Relaxed structures: ZrSiO4

In ZrSiO4, one O atom in 16 was replaced by S or As. All runs used one cell of 24 atoms, in which the atoms and the lattice relaxed.

ZrSiO4 (I41/a), relaxed in r2SCAN+D3(BJ)-ATM:
{"group": "I4_1/a", "origin": 2, "cell": {"a": 4.732, "c": 10.507}, "sites": [["O", "16f", 0.1569, 0.4913, 0.7974], ["Si", "4a", 0, 0.25, 0.125], ["Zr", "4b", 0, 0.25, 0.625]]}

S substituting for O in ZrSiO4 (I41/a), 1 in 16, relaxed in HSE06:
24
Lattice="2.4347 -2.3962 5.3501 -2.347 2.3791 5.3029 -4.8468 -4.8404 -0.0318" pbc="T T T"
Si -2.65 -2.804 0.39
O -3.446 -3.935 1.689
O -1.123 -0.7 1.855
Si -2.355 -4.79 2.683
O -3.212 -5.98 3.408
O -3.112 -1.326 3.387
O -1.581 1.277 3.399
O -1.673 -3.534 3.477
O -4.038 -3.576 4.478
O -0.763 -1.172 4.455
Zr -2.421 -7.189 5.345
Si -4.794 -4.832 5.257
Zr -2.297 -2.438 5.277
O -3.564 -5.58 6.076
O -1.181 0.778 6.119
O -1.371 -4.129 6.213
O -3.487 -0.883 6.188
O -1.132 -1.674 7.044
O -3.492 -3.191 7.207
Zr -2.334 0.058 7.845
Zr -2.402 -4.774 8.03
Si 0.021 -2.375 8.024
O -3.15 -3.782 9.85
S -1.616 -1.353 9.773

S substituting for O in ZrSiO4 (I41/a), 1 in 16, relaxed in PBEsol:
24
Lattice="2.4356 -2.4019 5.328 -2.3444 2.3777 5.2762 -4.8546 -4.8542 -0.03" pbc="T T T"
Si -2.654 -2.807 0.386
O -3.458 -3.94 1.683
O -1.136 -0.703 1.841
Si -2.359 -4.803 2.683
O -3.22 -6.004 3.413
O -3.121 -1.359 3.376
O -1.571 1.279 3.399
O -1.658 -3.54 3.47
O -4.031 -3.595 4.446
O -0.765 -1.186 4.426
Si -4.798 -4.852 5.235
Zr -2.428 -7.207 5.322
Zr -2.31 -2.447 5.258
O -3.563 -5.599 6.068
O -1.181 0.785 6.097
O -1.376 -4.127 6.181
O -3.481 -0.89 6.164
O -1.137 -1.669 7.001
O -3.496 -3.207 7.157
Zr -2.34 0.059 7.811
Zr -2.409 -4.799 7.989
Si 0.002 -2.381 8.01
S -1.592 -1.385 9.709
O -3.154 -3.798 9.79

S substituting for O in ZrSiO4 (I41/a), 1 in 16, relaxed in r2SCAN:
24
Lattice="2.436 -2.4042 5.3675 -2.3583 2.3835 5.3231 -4.8581 -4.8515 -0.0256" pbc="T T T"
Si -2.657 -2.812 0.393
O -3.454 -3.949 1.699
O -1.127 -0.703 1.865
Si -2.363 -4.803 2.695
O -3.22 -5.992 3.426
O -3.123 -1.325 3.401
O -1.593 1.275 3.412
O -1.686 -3.544 3.489
O -4.054 -3.586 4.502
O -0.768 -1.169 4.473
Si -4.809 -4.841 5.284
Zr -2.305 -2.445 5.298
Zr -2.431 -7.209 5.368
O -3.58 -5.592 6.106
O -1.186 0.776 6.143
O -1.38 -4.146 6.236
O -3.502 -0.885 6.211
O -1.138 -1.685 7.071
O -3.509 -3.198 7.238
Zr -2.344 0.054 7.876
Si 0.016 -2.387 8.049
Zr -2.418 -4.791 8.06
S -1.637 -1.354 9.816
O -3.164 -3.794 9.888

S substituting for O in ZrSiO4 (I41/a), 1 in 16, relaxed in r2SCAN+D3(BJ)-ATM:
24
Lattice="2.4313 -2.4003 5.3505 -2.3552 2.3795 5.3067 -4.8515 -4.8447 -0.0248" pbc="T T T"
Si -2.654 -2.807 0.392
O -3.45 -3.944 1.694
O -1.127 -0.7 1.858
Si -2.36 -4.797 2.688
O -3.214 -5.986 3.42
O -3.118 -1.328 3.393
O -1.591 1.273 3.405
O -1.682 -3.539 3.48
O -4.048 -3.583 4.484
O -0.766 -1.168 4.456
Si -4.804 -4.834 5.269
Zr -2.305 -2.441 5.282
Zr -2.43 -7.197 5.35
O -3.577 -5.583 6.091
O -1.184 0.777 6.125
O -1.38 -4.138 6.216
O -3.497 -0.883 6.194
O -1.138 -1.682 7.047
O -3.505 -3.193 7.211
Zr -2.344 0.055 7.853
Zr -2.416 -4.787 8.034
Si 0.012 -2.383 8.027
S -1.634 -1.356 9.783
O -3.16 -3.788 9.854

As substituting for O in ZrSiO4 (I41/a), 1 in 16, spin-polarized, relaxed in HSE06:
24
Lattice="2.4161 -2.4262 5.3998 -2.393 2.3535 5.3565 -4.9136 -4.8834 0.0224" pbc="T T T"
Si -2.713 -2.895 0.472
O -3.491 -3.98 1.762
O -1.14 -0.725 1.859
Si -2.412 -4.825 2.781
O -1.648 1.249 3.416
O -3.286 -6.007 3.49
O -3.189 -1.249 3.458
O -1.788 -3.536 3.568
O -0.777 -1.215 4.5
O -4.125 -3.629 4.576
Si -4.88 -4.897 5.341
Zr -2.33 -2.487 5.351
Zr -2.495 -7.227 5.45
O -3.666 -5.64 6.196
O -1.204 0.743 6.16
O -1.466 -4.223 6.334
O -3.56 -0.988 6.297
O -1.16 -1.74 7.071
O -3.578 -3.256 7.393
Zr -2.348 0.028 7.849
Si 0.001 -2.434 8.039
Zr -2.517 -4.841 8.166
As -1.77 -1.436 9.87
O -3.25 -3.931 10.009

As substituting for O in ZrSiO4 (I41/a), 1 in 16, spin-polarized, relaxed in PBEsol:
24
Lattice="2.4117 -2.4357 5.369 -2.3978 2.3502 5.3244 -4.9175 -4.8933 0.0322" pbc="T T T"
Si -2.72 -2.901 0.476
O -3.508 -3.988 1.762
O -1.152 -0.73 1.837
Si -2.411 -4.835 2.781
O -1.646 1.246 3.418
O -3.284 -6.029 3.502
O -3.204 -1.266 3.456
O -1.778 -3.527 3.554
O -4.116 -3.644 4.547
O -0.779 -1.226 4.454
Si -4.884 -4.913 5.322
Zr -2.345 -2.495 5.335
Zr -2.512 -7.254 5.415
O -1.209 0.747 6.13
O -3.668 -5.658 6.193
O -1.479 -4.228 6.303
O -3.563 -0.993 6.274
O -1.165 -1.736 7.017
O -3.581 -3.268 7.336
Zr -2.361 0.03 7.814
Si -0.016 -2.447 8.003
Zr -2.532 -4.874 8.119
As -1.779 -1.477 9.794
O -3.261 -3.959 9.942

As substituting for O in ZrSiO4 (I41/a), 1 in 16, spin-polarized, relaxed in r2SCAN:
24
Lattice="2.4171 -2.4333 5.4096 -2.4034 2.3612 5.3708 -4.9228 -4.8961 0.0264" pbc="T T T"
Si -2.718 -2.904 0.471
O -3.497 -3.994 1.767
O -1.148 -0.724 1.867
Si -2.416 -4.837 2.788
O -1.657 1.249 3.428
O -3.288 -6.019 3.504
O -3.196 -1.257 3.468
O -1.796 -3.544 3.575
O -0.779 -1.211 4.511
O -4.138 -3.64 4.591
Si -4.896 -4.904 5.362
Zr -2.341 -2.493 5.366
Zr -2.51 -7.243 5.462
O -3.681 -5.648 6.219
O -1.21 0.747 6.177
O -1.471 -4.238 6.344
O -3.574 -0.985 6.313
O -1.165 -1.748 7.087
O -3.591 -3.259 7.41
Zr -2.359 0.033 7.874
Si -0.009 -2.444 8.06
Zr -2.531 -4.86 8.183
As -1.782 -1.443 9.89
O -3.261 -3.943 10.033

As substituting for O in ZrSiO4 (I41/a), 1 in 16, spin-polarized, relaxed in r2SCAN+D3(BJ)-ATM:
24
Lattice="2.413 -2.4306 5.3917 -2.4 2.357 5.3527 -4.9151 -4.889 0.0274" pbc="T T T"
Si -2.714 -2.9 0.471
O -3.494 -3.99 1.762
O -1.147 -0.72 1.859
Si -2.411 -4.831 2.779
O -1.656 1.246 3.421
O -3.279 -6.013 3.497
O -3.191 -1.259 3.459
O -1.79 -3.538 3.563
O -0.776 -1.211 4.492
O -4.131 -3.636 4.573
Si -4.888 -4.898 5.345
Zr -2.506 -7.234 5.442
Zr -2.341 -2.49 5.351
O -3.675 -5.639 6.204
O -1.208 0.747 6.157
O -1.47 -4.232 6.323
O -3.569 -0.982 6.295
O -1.164 -1.745 7.062
O -3.584 -3.254 7.378
Zr -2.359 0.033 7.851
Si -0.011 -2.442 8.035
Zr -2.528 -4.858 8.155
As -1.781 -1.445 9.857
O -3.255 -3.938 9.996
